Relaxed structures from a DFT study of interstitial Ru in Nb2O5 (C2/c)

They can include metastable forms and reference structures, such as a clean host or a free molecule. Learned potentials proposed many of the starting structures, and made any amorphous part.

A periodic cell (Nb20O50Ru, charge +2), relaxed in r2SCAN:
71
Lattice="6.3972 -7.3394 0.0298 -7.8231 -2.4465 5.3619 -4.9713 -7.3394 -5.4214" pbc="T T T"
Nb -0.743 -13.539 -4.126
Nb -3.577 -11.054 -4.067
O -5.366 -6.892 -4.095
Nb -3.572 -6.164 -4.064
O -1.745 -15.042 -3.404
O -1.751 -10.165 -3.354
O 2.116 -11.95 -2.883
O -4.283 -9.53 -2.895
O -7.1 -10.08 -2.527
O -0.734 -7.619 -2.489
O -0.678 -12.615 -2.431
O -3.229 -11.881 -1.993
O 3.144 -9.407 -1.98
O -3.253 -6.989 -2.016
Nb -4.317 -13.392 -1.389
O -6.085 -12.667 -1.367
Nb -1.433 -10.957 -1.374
Nb 2.161 -10.947 -1.355
Nb -7.843 -8.586 -1.396
Nb -4.185 -8.578 -1.356
O -5.981 -7.764 -1.38
O 0.335 -10.263 -1.333
Nb -1.466 -6.111 -1.307
Nb 2.071 -6.058 -1.308
O 0.308 -5.331 -1.34
O -2.402 -14.231 -0.713
O -8.879 -11.855 -0.721
O -2.444 -9.423 -0.666
O -2.516 -4.553 -0.677
O 3.918 -6.955 -0.648
Ru -6.877 -6.122 -0.613
O -5.056 -5.245 -0.303
O -4.898 -14.953 -0.203
O -5 -10.067 -0.205
O 1.395 -7.624 -0.176
O 1.412 -2.726 -0.169
O -7.859 -14.365 0.208
O -7.846 -9.479 0.178
O -1.465 -7.071 0.233
O -1.481 -2.158 0.219
O -1.418 -11.88 0.323
O -3.984 -12.585 0.725
O -10.367 -10.151 0.669
O -3.981 -7.709 0.73
O 2.425 -5.259 0.721
O -3.995 -2.837 0.687
O -6.791 -11.766 1.331
Nb -8.58 -11.045 1.335
O -6.845 -6.912 1.3
O -0.386 -4.449 1.348
Nb -5.035 -10.994 1.361
O -0.376 -9.331 1.397
Nb -2.159 -8.616 1.415
Nb 1.403 -8.616 1.358
Nb -4.992 -6.194 1.385
Nb -8.732 -6.114 1.437
Nb -2.172 -3.731 1.352
O -3.186 -10.159 2.032
O -9.61 -7.716 2.021
O -3.216 -5.262 1.999
O -5.727 -9.487 2.505
O 0.692 -7.056 2.521
O -5.736 -4.622 2.482
O -2.166 -7.617 2.938
O -8.55 -5.2 2.979
O -4.704 -6.971 3.39
O -4.672 -2.078 3.391
Nb -5.704 -3.633 4.018
Nb -2.864 -10.952 4.083
O -1.088 -10.23 4.084
Nb -2.894 -6.068 4.069

A periodic cell (Nb20O50Ru), relaxed in r2SCAN:
71
Lattice="6.3972 -7.3394 0.0298 -7.8231 -2.4465 5.3619 -4.9713 -7.3394 -5.4214" pbc="T T T"
Nb -3.583 -11.083 -4.082
O -5.325 -6.923 -4.091
Nb -3.504 -6.081 -4.068
Nb -0.657 -13.51 -4.05
O -1.737 -15.033 -3.391
O -1.736 -10.184 -3.385
O -4.253 -9.533 -2.896
O -0.721 -7.342 -2.864
O 1.973 -11.976 -2.845
O -7.053 -10.069 -2.561
O -0.712 -12.517 -2.496
O -3.219 -11.877 -2.011
O 3.202 -9.438 -1.991
O -3.191 -6.984 -2.042
Nb -7.81 -8.529 -1.474
Nb -4.286 -13.382 -1.357
O -6.053 -12.635 -1.366
Nb -1.414 -10.968 -1.376
Nb 2.093 -10.95 -1.356
O 0.333 -10.158 -1.367
Nb -4.254 -8.508 -1.384
O -6.034 -7.767 -1.366
O 0.351 -5.341 -1.365
Nb -1.457 -6.049 -1.325
Nb 2.132 -6.044 -1.318
O -8.838 -11.918 -0.714
O -2.434 -9.421 -0.723
O 3.939 -6.963 -0.652
O -2.454 -4.534 -0.664
O -2.538 -14.364 -0.579
O -5.073 -14.88 -0.206
O -4.942 -10.042 -0.204
O 1.422 -7.602 -0.177
O -4.941 -5.123 -0.219
O 1.404 -2.764 -0.191
O -7.556 -9.751 0.004
O -1.368 -7.095 0.143
O -7.812 -14.4 0.163
O -1.331 -11.879 0.21
O -1.408 -2.133 0.238
O -10.363 -10.27 0.569
O -3.893 -7.702 0.646
O -3.903 -12.502 0.661
O 2.453 -5.252 0.702
O -3.942 -2.787 0.675
Ru -8.716 -8.418 0.914
Nb -8.521 -11.241 1.196
Nb -4.974 -11.008 1.341
O -0.352 -9.331 1.337
Nb -2.147 -8.634 1.322
O -6.657 -6.729 1.348
Nb -4.905 -6.121 1.326
O -0.372 -4.483 1.324
Nb -2.142 -3.701 1.334
O -6.727 -11.855 1.406
Nb 1.424 -8.593 1.359
Nb -8.479 -5.943 1.366
O -3.151 -10.153 2.006
O -3.124 -5.24 2.033
O -9.839 -7.359 2.127
O -5.681 -9.504 2.506
O 0.717 -7.054 2.543
O -5.624 -4.612 2.52
O -2.093 -7.612 2.849
O -8.425 -5.153 3.01
O -4.624 -6.993 3.366
O -4.649 -2.09 3.353
O -1.088 -10.177 4.024
Nb -2.824 -6.128 4.011
Nb -5.735 -3.596 4.042
Nb -2.861 -10.961 4.084

A periodic cell (Nb20O50Ru, charge +1, atomic moments summing to 0.9 μB), relaxed in r2SCAN:
71
Lattice="6.3972 -7.3394 0.0298 -7.8231 -2.4465 5.3619 -4.9713 -7.3394 -5.4214" pbc="T T T"
Nb -0.729 -13.555 -4.139
Nb -3.567 -11.068 -4.061
O -5.341 -6.892 -4.088
Nb -3.568 -6.163 -4.061
O -1.767 -15.055 -3.4
O -1.75 -10.168 -3.356
O 2.12 -11.942 -2.88
O -4.282 -9.533 -2.895
O -7.098 -10.079 -2.525
O -0.733 -7.62 -2.49
O -0.68 -12.623 -2.421
O -3.229 -11.879 -1.998
O 3.142 -9.397 -1.98
O -3.241 -6.989 -2.014
Nb -4.315 -13.398 -1.38
O -6.084 -12.671 -1.364
Nb -1.42 -10.977 -1.382
Nb 2.164 -10.942 -1.354
Nb -7.84 -8.572 -1.409
Nb -4.175 -8.581 -1.357
O -5.974 -7.771 -1.375
O 0.339 -10.255 -1.342
Nb -1.465 -6.111 -1.309
Nb 2.067 -6.059 -1.311
O 0.302 -5.323 -1.339
O -2.405 -14.224 -0.706
O -8.88 -11.856 -0.721
O -2.442 -9.429 -0.664
O 3.896 -6.948 -0.675
O -2.515 -4.553 -0.674
Ru -6.875 -6.122 -0.609
O -5.057 -5.24 -0.304
O -4.909 -14.944 -0.206
O -4.995 -10.066 -0.202
O 1.39 -7.626 -0.176
O 1.408 -2.728 -0.161
O -7.865 -14.372 0.196
O -7.852 -9.473 0.166
O -1.46 -7.066 0.233
O -1.486 -2.159 0.228
O -1.409 -11.877 0.33
O -3.982 -12.583 0.724
O -10.355 -10.158 0.665
O -3.98 -7.705 0.73
O 2.404 -5.27 0.708
O -3.999 -2.84 0.689
O -6.787 -11.761 1.319
Nb -8.584 -11.04 1.326
O -6.849 -6.921 1.315
Nb -5.034 -10.997 1.363
O -0.379 -9.329 1.393
Nb -2.162 -8.619 1.405
Nb 1.406 -8.614 1.364
Nb -5.001 -6.188 1.387
Nb -8.723 -6.111 1.447
O -0.387 -4.45 1.355
Nb -2.17 -3.729 1.352
O -3.183 -10.16 2.034
O -9.6 -7.71 2.025
O -3.22 -5.258 1.996
O -5.734 -9.485 2.496
O 0.684 -7.059 2.526
O -5.74 -4.629 2.49
O -2.166 -7.619 2.929
O -8.558 -5.189 2.987
O -4.708 -6.974 3.386
O -4.675 -2.086 3.391
Nb -5.707 -3.633 4.032
Nb -2.865 -10.937 4.097
O -1.084 -10.219 4.087
Nb -2.893 -6.071 4.063

A periodic cell (Nb20O50Ru, charge +3, atomic moments summing to 1 μB), relaxed in r2SCAN:
71
Lattice="6.3972 -7.3394 0.0298 -7.8231 -2.4465 5.3619 -4.9713 -7.3394 -5.4214" pbc="T T T"
Nb -3.537 -11.009 -4.088
O -5.336 -6.876 -4.078
Nb -0.777 -13.541 -3.998
Nb -3.547 -6.267 -4
O -1.756 -15.076 -3.376
O -1.723 -10.146 -3.391
O 2.051 -11.865 -2.962
O -4.251 -9.492 -2.922
O -0.723 -12.517 -2.492
O -7.101 -10.097 -2.529
O -0.717 -7.601 -2.514
O -3.216 -11.857 -2.068
O -3.25 -6.953 -2.042
O 3.143 -9.413 -1.949
Nb -4.089 -13.452 -1.493
Nb -7.801 -8.584 -1.388
Nb -4.253 -8.524 -1.375
O -6.046 -7.809 -1.379
Nb -1.404 -6.047 -1.359
O -5.997 -12.712 -1.345
Nb -1.421 -10.949 -1.336
Nb 2.156 -10.939 -1.279
O 0.37 -10.246 -1.288
Nb 2.147 -6.052 -1.291
O 0.367 -5.321 -1.314
O -2.464 -14.327 -0.718
O -8.832 -11.876 -0.746
O -2.458 -9.412 -0.717
O 3.958 -6.961 -0.667
O -2.455 -4.528 -0.708
O -4.984 -15.019 -0.276
O -4.973 -5.21 -0.26
O -4.986 -10.079 -0.233
O 1.444 -7.628 -0.184
O 1.442 -2.731 -0.217
O -7.765 -14.377 0.224
O -1.58 -11.958 0.188
O -7.815 -9.53 0.173
O -1.429 -7.043 0.179
O -1.41 -2.165 0.221
Ru -6.017 -13.53 0.556
O -10.356 -10.185 0.648
O -4.147 -12.67 0.733
O -3.952 -7.713 0.676
O 2.496 -5.239 0.701
O -3.94 -2.841 0.669
Nb -8.559 -11.034 1.328
O -0.369 -9.363 1.327
Nb 1.415 -8.65 1.328
Nb -2.108 -8.547 1.329
O -6.776 -6.895 1.324
Nb -8.538 -6.172 1.34
Nb -4.987 -6.167 1.291
Nb -2.103 -3.724 1.337
O -6.742 -11.852 1.371
Nb -4.904 -10.851 1.396
O -0.336 -4.453 1.368
O -3.164 -10.139 1.989
O -9.606 -7.698 1.969
O -3.16 -5.272 1.988
O 0.692 -7.056 2.416
O -5.686 -4.625 2.446
O -5.769 -9.477 2.49
O -2.108 -7.622 2.896
O -8.568 -5.164 2.853
O -4.647 -6.988 3.375
O -4.666 -2.086 3.362
Nb -2.892 -6.032 3.942
O -1.069 -10.242 4.038
Nb -5.695 -3.631 3.972
Nb -2.844 -10.969 4.078

A periodic cell (Nb20O50Ru, charge +6, atomic moments summing to 1.9 μB), relaxed in r2SCAN:
71
Lattice="6.3972 -7.3394 0.0298 -7.8231 -2.4465 5.3619 -4.9713 -7.3394 -5.4214" pbc="T T T"
Nb -3.505 -10.967 -4.125
O -5.328 -6.836 -4.129
Nb -0.809 -13.562 -4.004
Nb -3.501 -6.471 -3.85
O -1.766 -15.061 -3.355
O -1.71 -10.139 -3.415
O 2.015 -11.862 -3
O -4.227 -9.422 -2.984
O -0.735 -12.5 -2.525
O -7.111 -10.084 -2.536
O -0.763 -7.587 -2.53
O -3.236 -11.828 -2.094
O 3.152 -9.39 -1.98
O -3.291 -6.941 -1.971
Nb -4.103 -13.392 -1.519
O 0.375 -10.22 -1.351
Nb -7.81 -8.579 -1.386
O -6.058 -7.808 -1.371
Nb -1.39 -5.987 -1.361
Nb -1.422 -10.943 -1.346
Nb -4.297 -8.619 -1.343
Nb 2.111 -6.104 -1.26
O 0.375 -5.284 -1.313
O -6.077 -12.852 -1.207
Nb 2.157 -10.855 -1.209
O -2.572 -14.346 -0.72
O -8.805 -11.904 -0.749
O -2.457 -9.401 -0.72
O 3.989 -6.921 -0.69
O -2.445 -4.488 -0.716
O -5.007 -10.134 -0.269
O -5.018 -5.206 -0.348
O 1.435 -2.741 -0.282
O 1.453 -7.617 -0.166
O -5.069 -14.935 -0.069
O -1.632 -11.968 0.161
O -7.807 -9.555 0.166
O -1.402 -6.993 0.191
O -1.38 -2.097 0.213
O -7.703 -14.246 0.255
Ru -6.082 -13.57 0.648
O -10.332 -10.23 0.599
O -3.955 -2.824 0.643
O -4.24 -12.656 0.727
O -3.968 -7.712 0.674
O 2.532 -5.212 0.665
O -6.859 -6.917 1.247
Nb -5.099 -6.189 1.173
Nb -8.524 -11.026 1.323
O -0.378 -9.377 1.289
Nb -2.086 -8.463 1.288
Nb -8.607 -6.16 1.323
Nb -2.014 -3.614 1.277
O -6.676 -11.899 1.365
Nb -4.843 -10.776 1.439
Nb 1.37 -8.65 1.375
O -0.306 -4.431 1.402
O -3.121 -5.249 1.888
O -3.131 -10.116 1.981
O -9.664 -7.706 1.986
O 0.642 -7.054 2.43
O -5.64 -4.654 2.387
O -5.824 -9.474 2.469
O -8.581 -5.147 2.832
O -2.102 -7.659 2.932
O -4.666 -6.997 3.331
O -4.667 -2.093 3.334
Nb -3.038 -5.981 3.64
Nb -5.678 -3.668 3.926
Nb -2.79 -10.906 4.036
O -1.024 -10.217 4.015

A periodic cell (Nb20O50Ru, charge +5, atomic moments summing to 2.8 μB), relaxed in r2SCAN:
71
Lattice="6.3972 -7.3394 0.0298 -7.8231 -2.4465 5.3619 -4.9713 -7.3394 -5.4214" pbc="T T T"
Nb -3.515 -10.989 -4.105
O -5.324 -6.869 -4.084
Nb -0.771 -13.536 -4.011
Nb -3.498 -6.428 -3.926
O -1.75 -15.05 -3.368
O -1.717 -10.147 -3.399
O 2.04 -11.863 -2.982
O -4.233 -9.458 -2.957
O -0.724 -12.504 -2.509
O -7.099 -10.092 -2.53
O -0.749 -7.595 -2.529
O -3.235 -11.859 -2.073
O 3.152 -9.399 -1.96
O -3.274 -6.939 -2.003
Nb -4.094 -13.441 -1.496
Nb -7.797 -8.583 -1.383
Nb -4.271 -8.578 -1.357
O -6.044 -7.811 -1.366
Nb -1.397 -6.013 -1.364
Nb -1.422 -10.959 -1.339
O 0.378 -10.24 -1.325
O 0.371 -5.297 -1.304
O -6.051 -12.839 -1.188
Nb 2.163 -10.878 -1.216
Nb 2.109 -6.108 -1.244
O -8.815 -11.89 -0.752
O -2.525 -14.347 -0.709
O -2.452 -9.413 -0.72
O 3.979 -6.946 -0.679
O -2.449 -4.511 -0.704
O -4.991 -10.103 -0.251
O -4.996 -5.213 -0.316
O 1.442 -2.745 -0.255
O 1.444 -7.635 -0.167
O -5.039 -14.972 -0.099
O -7.713 -14.269 0.23
O -1.612 -11.972 0.177
O -7.809 -9.548 0.169
O -1.403 -7.021 0.182
O -1.386 -2.139 0.223
O -10.335 -10.237 0.6
Ru -6.034 -13.526 0.678
O -4.207 -12.648 0.745
O -3.949 -7.714 0.679
O 2.52 -5.225 0.679
O -3.944 -2.84 0.66
Nb -5.046 -6.186 1.214
Nb -8.533 -11.044 1.326
O -0.352 -9.387 1.31
Nb -2.07 -8.502 1.298
O -6.816 -6.913 1.28
Nb -8.57 -6.174 1.339
Nb -2.038 -3.671 1.311
O -6.7 -11.847 1.379
Nb -4.853 -10.771 1.434
Nb 1.405 -8.658 1.376
O -0.311 -4.457 1.401
O -3.131 -10.125 1.995
O -9.631 -7.708 1.988
O -3.124 -5.271 1.956
O 0.656 -7.07 2.435
O -5.652 -4.653 2.404
O -5.808 -9.462 2.483
O -8.573 -5.157 2.846
O -2.09 -7.655 2.908
O -4.656 -2.096 3.345
O -4.664 -7.007 3.36
Nb -3.024 -6.039 3.763
Nb -5.68 -3.665 3.936
O -1.034 -10.232 4.031
Nb -2.802 -10.938 4.064

A periodic cell (Nb20O50Ru, charge +5, atomic moments summing to 2.8 μB), relaxed in r2SCAN:
71
Lattice="6.3972 -7.3394 0.0298 -7.8231 -2.4465 5.3619 -4.9713 -7.3394 -5.4214" pbc="T T T"
Nb -3.623 -11.127 -4.16
Nb -0.666 -13.459 -4.083
O -5.326 -6.976 -4.102
Nb -3.595 -6.197 -4.001
O -1.701 -10.179 -3.469
O -1.701 -15.077 -3.392
O -4.23 -9.573 -2.954
O 2.076 -12.004 -2.892
O -0.694 -12.574 -2.498
O -7.147 -10.109 -2.537
O -0.687 -7.701 -2.452
O -3.236 -11.926 -2.04
O 3.176 -9.469 -2.015
O -3.222 -7.023 -2.011
Nb -1.585 -10.903 -1.676
Nb 2.279 -11.01 -1.393
Nb -4.261 -8.579 -1.428
Nb -7.764 -8.544 -1.366
O -6.02 -7.816 -1.391
Nb 2.137 -6.163 -1.362
O 0.357 -5.401 -1.351
Nb -4.254 -13.473 -1.273
O -6.002 -12.684 -1.315
Nb -1.398 -6.17 -1.33
O 0.312 -10.472 -1.13
O -2.4 -14.337 -0.689
O -8.814 -11.883 -0.698
O -2.429 -9.455 -0.711
O 3.959 -7.015 -0.698
O -2.522 -4.595 -0.691
O -4.938 -10.113 -0.254
O 1.399 -2.804 -0.255
O -4.938 -15.018 -0.173
O 1.424 -7.679 -0.218
O -5.028 -5.249 -0.051
O -7.784 -14.405 0.182
O -1.432 -11.902 0.187
O -7.772 -9.499 0.218
O -1.39 -7.115 0.24
O -1.578 -2.229 0.176
O -3.88 -12.649 0.68
O -10.336 -10.206 0.683
O -3.967 -7.749 0.725
O 2.454 -5.3 0.698
O -4.215 -2.908 0.743
Nb 0.2 -11.225 0.859
Nb -4.895 -11.063 1.292
Nb -8.384 -11.024 1.309
Nb -8.535 -6.314 1.346
O -0.425 -4.51 1.316
Nb -2.164 -3.748 1.348
O -6.687 -11.847 1.397
O -0.315 -9.413 1.395
Nb -2.202 -8.559 1.376
Nb 1.544 -8.392 1.44
O -6.654 -6.849 1.357
Ru -4.844 -6.31 1.563
O -3.134 -10.189 2
O -9.552 -7.778 2.019
O -3.171 -5.356 2.011
O -5.666 -9.541 2.449
O 0.627 -7.074 2.541
O -5.672 -4.655 2.512
O -8.515 -5.186 2.796
O -2.137 -7.659 2.93
O -4.632 -7.006 3.372
O -4.665 -2.103 3.415
Nb -2.832 -11 4.037
O -1.022 -10.308 4.039
Nb -2.797 -6.057 4.078
Nb -5.626 -3.534 4.268

A periodic cell (Nb20O50Ru, charge +4, atomic moments summing to 1.9 μB), relaxed in r2SCAN:
71
Lattice="6.3972 -7.3394 0.0298 -7.8231 -2.4465 5.3619 -4.9713 -7.3394 -5.4214" pbc="T T T"
Nb -3.656 -11.073 -4.201
Nb -0.702 -13.37 -4.133
O -5.395 -6.914 -4.143
Nb -3.616 -6.207 -4.133
O -1.819 -10.173 -3.471
O -1.721 -14.999 -3.426
O -4.33 -9.517 -3.065
O 2.057 -11.971 -2.982
O -7.2 -10.052 -2.593
O -0.754 -12.458 -2.537
O -0.748 -7.651 -2.528
O -3.314 -11.861 -2.107
O 3.129 -9.4 -2.083
O -3.277 -7 -2.084
Ru -1.614 -10.967 -1.657
Nb 2.24 -10.974 -1.503
Nb -4.275 -8.587 -1.512
Nb -4.284 -13.396 -1.368
O -6.065 -12.647 -1.395
Nb -7.811 -8.524 -1.362
O -6.04 -7.817 -1.397
Nb -1.469 -6.134 -1.397
Nb 2.075 -6.107 -1.383
O 0.296 -5.364 -1.403
O 0.323 -10.312 -1.273
O -8.889 -11.854 -0.779
O -2.455 -9.487 -0.799
O -2.558 -4.549 -0.759
O -2.479 -14.313 -0.747
O 3.911 -6.945 -0.724
O -5.001 -14.971 -0.251
O -4.99 -10.106 -0.324
O 1.376 -7.631 -0.259
O 1.377 -2.767 -0.323
O -5.084 -5.158 -0.152
O -7.845 -14.344 0.108
O -1.533 -11.947 0.144
O -1.613 -2.169 0.124
O -7.843 -9.511 0.168
O -1.462 -7.094 0.156
O -3.988 -12.612 0.639
Nb 0.081 -11.072 0.571
O -10.388 -10.188 0.581
O -3.976 -7.782 0.588
O 2.397 -5.268 0.649
O -4.222 -2.829 0.668
Nb -5.005 -11.015 1.242
O -6.776 -11.798 1.321
Nb -8.535 -11.068 1.294
Nb -2.214 -8.572 1.31
O -6.796 -6.841 1.27
Nb -8.675 -6.234 1.307
O -0.477 -4.448 1.267
Nb -2.229 -3.707 1.305
O -0.343 -9.331 1.354
Nb 1.564 -8.349 1.4
Nb -4.963 -6.387 1.397
O -3.177 -10.145 1.937
O -9.634 -7.752 1.949
O -3.264 -5.263 1.964
O -5.816 -4.504 2.313
O -5.696 -9.469 2.401
O 0.586 -7.03 2.473
O -2.219 -7.608 2.835
O -8.602 -5.164 2.784
O -4.74 -6.931 3.323
O -4.705 -2.068 3.36
Nb -2.893 -10.94 4.003
O -1.086 -10.245 4.016
Nb -2.855 -6.002 3.981
Nb -5.695 -3.562 4.068

A periodic cell (Nb20O50Ru, charge +3, atomic moments summing to 1 μB), relaxed in r2SCAN:
71
Lattice="6.3972 -7.3394 0.0298 -7.8231 -2.4465 5.3619 -4.9713 -7.3394 -5.4214" pbc="T T T"
Nb -3.418 -10.96 -4.089
O -5.341 -6.895 -4.079
Nb -3.571 -6.138 -4.104
Nb -0.73 -13.543 -4.027
O -1.784 -15.047 -3.384
O -1.715 -10.138 -3.387
O 2.132 -11.957 -2.896
O -4.277 -9.521 -2.913
O -0.724 -12.524 -2.495
O -7.131 -10.078 -2.509
O -0.706 -7.641 -2.449
O -3.244 -11.848 -1.987
O 3.176 -9.425 -1.991
O -3.23 -6.989 -2.011
O -6.103 -12.697 -1.447
Nb -1.372 -11.004 -1.353
Nb 2.151 -10.982 -1.362
Nb -7.843 -8.507 -1.365
Nb -4.289 -8.523 -1.387
O -6.059 -7.786 -1.404
Nb -1.473 -6.052 -1.419
O 0.324 -5.355 -1.364
Nb -4.207 -13.363 -1.309
O 0.377 -10.231 -1.328
Nb 2.085 -6.117 -1.318
O -2.471 -14.298 -0.718
O -8.87 -11.853 -0.696
O -2.408 -9.385 -0.701
O 3.949 -6.974 -0.658
O -2.425 -4.511 -0.712
O -5.003 -14.949 -0.25
O -4.946 -10.063 -0.192
O 1.42 -7.639 -0.191
O -4.954 -5.184 -0.229
O 1.432 -2.71 -0.224
O -7.814 -14.393 0.231
O -1.428 -11.93 0.214
O -7.822 -9.468 0.188
O -1.36 -2.131 0.231
O -1.367 -6.915 0.31
O -10.347 -10.134 0.633
O -3.963 -12.6 0.676
O -3.926 -7.708 0.669
O 2.46 -5.24 0.694
O -3.934 -2.816 0.676
Nb -2.213 -8.775 1.242
O -6.79 -11.792 1.271
Nb -5.037 -11.068 1.335
Nb -8.55 -10.978 1.326
O -0.375 -9.325 1.327
Nb 1.423 -8.638 1.347
O -6.764 -6.886 1.298
Nb -4.998 -6.177 1.291
Nb -8.547 -6.134 1.339
O -0.277 -4.446 1.331
Nb -2.144 -3.604 1.328
O -3.172 -10.176 2.023
O -9.572 -7.7 1.976
O -3.067 -5.309 1.967
Ru -1.128 -6.051 2.077
O 0.668 -6.976 2.417
O -5.692 -9.521 2.492
O -5.576 -4.612 2.474
O -2.08 -7.622 2.824
O -8.522 -5.171 2.869
O -4.666 -6.992 3.38
O -4.681 -2.038 3.362
O -1.083 -10.228 3.997
Nb -5.707 -3.587 3.99
Nb -2.867 -10.963 4.064
Nb -3.053 -6.117 4.143

A periodic cell (Nb48O120Ru, charge +2), relaxed in r2SCAN:
169
Lattice="-12.7944 0 -0.0595 -3.5454 7.3394 -10.813 -3.5454 -7.3394 -10.813" pbc="T T T"
O -17.421 -0.361 -20.984
O -7.44 0.446 -20.288
O -10.25 -0.363 -19.631
O -12.773 0.275 -19.144
O -15.621 -0.282 -18.777
O -11.747 -2.087 -18.259
O -18.141 0.362 -18.296
Nb -9.94 -1.182 -17.589
Nb -6.369 -1.18 -17.583
O -8.16 -0.456 -17.585
Nb -16.337 1.245 -17.596
Nb -12.773 1.249 -17.605
O -14.552 1.985 -17.63
O -17.369 -2.079 -16.961
O -17.359 2.803 -16.971
O -10.965 0.358 -16.938
O -7.094 -2.731 -16.425
O -13.494 -0.284 -16.445
O -7.094 2.169 -16.442
O -16.324 0.273 -16.061
O -9.937 2.731 -16.058
O -9.941 -2.156 -16.034
O -12.458 -2.804 -15.558
O -12.457 2.079 -15.567
O -6.061 -0.357 -15.536
Nb -10.656 -3.75 -14.982
O -8.884 -4.443 -14.896
Nb -7.085 -3.702 -14.887
O -15.27 -1.996 -14.902
Nb -17.062 -1.268 -14.912
Nb -13.493 -1.267 -14.912
O -8.87 0.462 -14.892
Nb -10.651 1.192 -14.899
Nb -7.084 1.195 -14.905
O -15.26 2.894 -14.929
Nb -17.044 3.614 -14.934
Nb -13.476 3.626 -14.922
O -5.294 -2.812 -14.209
O -11.666 -0.378 -14.223
O -5.278 2.083 -14.218
O -11.673 4.528 -14.249
O -14.201 -4.61 -13.758
O -14.194 5.17 -13.757
O -7.811 -2.156 -13.74
O -14.185 0.273 -13.737
O -7.8 2.73 -13.734
O -17.044 -5.169 -13.37
O -17.056 -0.277 -13.382
O -10.65 2.165 -13.361
O -17.035 4.599 -13.39
O -10.613 -2.809 -13.3
O -6.776 0.379 -12.855
O -13.168 2.811 -12.869
O -6.772 -4.542 -12.839
O -13.152 -2.094 -12.848
O -6.768 5.252 -12.846
Nb -7.701 -6.151 -12.202
Nb -11.361 -6.149 -12.235
O -9.5 -5.344 -12.223
Nb -14.235 -3.615 -12.239
Nb -4.987 -3.639 -12.165
O -16 -2.881 -12.226
Nb -11.381 -1.126 -12.241
Nb -7.77 -1.149 -12.218
O -9.593 -0.467 -12.201
Nb -14.195 1.284 -12.216
Nb -4.964 1.281 -12.172
O -15.977 2.004 -12.222
Nb -11.364 3.712 -12.191
Nb -7.794 3.711 -12.197
O -9.579 4.434 -12.197
Nb -14.189 6.144 -12.22
Nb -4.946 6.118 -12.18
O -12.321 -4.456 -11.577
Ru -10.393 -3.687 -11.455
O -6.037 -2.096 -11.522
O -12.383 0.369 -11.54
O -5.994 2.81 -11.519
O -12.382 5.264 -11.547
O -14.833 -5.164 -11.055
O -8.571 -2.785 -11.127
O -14.906 4.613 -11.057
O -14.909 -0.27 -11.05
O -8.516 2.161 -11.038
O -8.511 7.051 -11.031
O -11.358 -7.04 -10.662
O -11.366 2.728 -10.659
O -4.972 -4.616 -10.626
O -11.347 -2.098 -10.569
O -4.986 0.274 -10.646
O -4.96 5.163 -10.634
O -7.516 -0.388 -10.159
O -13.885 2.084 -10.169
O -7.495 -5.26 -10.119
O -13.9 -2.8 -10.14
O -7.486 4.528 -10.145
Nb -14.915 -6.177 -9.523
Nb -5.68 -6.165 -9.456
O -10.36 -4.466 -9.529
O -3.911 -1.986 -9.475
Nb -5.7 -1.263 -9.489
Nb -14.94 -1.212 -9.495
O -10.302 0.464 -9.494
Nb -12.085 1.193 -9.48
Nb -8.517 1.181 -9.503
O -3.901 2.901 -9.468
Nb -14.912 3.627 -9.521
Nb -5.69 3.622 -9.466
O -10.297 5.352 -9.504
Nb -12.088 6.062 -9.492
Nb -8.511 6.064 -9.493
Nb -12.238 -3.663 -9.397
Nb -8.507 -3.747 -9.447
O -13.118 -5.268 -8.82
O -6.731 -2.815 -8.846
O -13.104 -0.36 -8.835
O -6.713 2.075 -8.827
O -13.105 4.53 -8.846
O -9.259 -2.182 -8.357
O -2.824 -4.614 -8.317
O -2.848 0.299 -8.295
O -9.234 2.727 -8.337
O -2.832 5.172 -8.302
O -5.676 -5.172 -7.93
O -12.076 -2.742 -7.862
O -5.684 -0.289 -7.947
O -12.076 2.173 -7.948
O -5.686 4.61 -7.933
O -8.211 -4.531 -7.465
O -14.596 -2.075 -7.468
O -8.21 0.349 -7.457
O -14.603 2.814 -7.47
Nb -6.39 -3.625 -6.78
Nb -2.824 -3.629 -6.78
O -4.611 -2.9 -6.785
Nb -9.237 -1.19 -6.813
Nb -12.811 -1.143 -6.766
O -11.012 -0.448 -6.794
Nb -6.403 1.241 -6.795
O -4.628 1.998 -6.768
Nb -12.802 3.716 -6.79
Nb -9.242 3.718 -6.809
O -11.017 4.45 -6.801
Nb -2.842 1.29 -6.749
O -7.425 -2.086 -6.14
O -13.829 0.39 -6.14
O -7.422 2.805 -6.124
O -9.937 -2.73 -5.643
O -3.539 -0.282 -5.613
O -9.944 2.171 -5.64
O -6.395 0.27 -5.256
O -12.796 2.734 -5.255
O -12.798 -2.145 -5.246
O -8.914 -0.365 -4.761
O -2.511 -2.824 -4.733
O -2.525 2.086 -4.712
O -5.322 -2.003 -4.098
Nb -7.104 -1.287 -4.103
Nb -3.527 -1.289 -4.093
O -11.726 0.457 -4.107
Nb -13.509 1.185 -4.096
Nb -9.939 1.173 -4.116
O -8.119 2.081 -3.455
O -1.736 -0.363 -3.401
O -4.258 0.26 -2.938
O -7.064 -0.295 -2.558
O -9.616 0.367 -2.057
O -12.424 -0.459 -1.41
O -2.418 0.356 -0.701
